CuCoOS (Cm)

CuCoOS was modelled from CuCrOS (R3m; itself made from MnO by substitution) by replacing Cr by Co.

How was it computed?
VASP relaxed the cell in PBEsol, with PBE PAW potentials (O, S, Co, Cu), a 520 eV cutoff, Gaussian smearing of 0.1 eV. A copy was also relaxed with the machine-learned potential PET-OMat-S.

Computing times, on virtual CPUs of a shared server
Method | k-points | One run
PBEsol (VASP) | 7×12×7 | 3.3 min on 8 CPUs
PET-OMat-S | n/a | under 1 s on 1 CPU
One run is the wall time to compute the 8-atom cell from scratch, at fixed geometry with those k-points, plus any analysis of its bands, orbitals and charges, which differs between methods.

An atom moved by 0.8 Å as the cell relaxed, so its bonds may not be those that it was built with. The cell's proportions changed by 43% as it relaxed. The relaxed crystal lies within 0.1 Å of the higher symmetry R3m. In a test of crystals so near a higher symmetry, about one in twenty had stopped over 1 meV per atom short of its minimum. The density of states is a broadened average over interpolated bands, and can be 20% or more from the value at the Fermi level itself. The formation energy's elemental references include the S8 molecule. Bulk CuCoOS was computed with one antiparallel order, which can lower its symmetry. At its relaxed geometry under PBEsol, the parallel order ends about 25 meV per magnetic atom higher, and no other order was tried.

Where are the atoms?
The crystal is monoclinic, Cm (No. 8), with a = 5.651 Å, b = 3.246 Å, c = 6.104 Å, β = 108.2°. Its sites are O 2a (0.194, 0, 0.321); S 2a (0.677, 0, 0.785); Co 2a (0.552, 0, 0.410); Cu 2a (0.077, 0, 0.984).

What does the calculation predict?
Property | Method and value
Formation energy (eV/atom) | PBEsol gives −0.386
Volume per atom (Å³) | PBEsol gives 13.29, PET-OMat-S gives 14.70
Bulk modulus (GPa) | PET-OMat-S gives 103
Density of states within 0.4 eV of E_F (states/eV per atom) | PBEsol gives 0.79

It has no band gap in PBEsol.

What is known of its stability?
At 0 K, PET-OMat-S finds no imaginary vibration in a supercell of 16 atoms.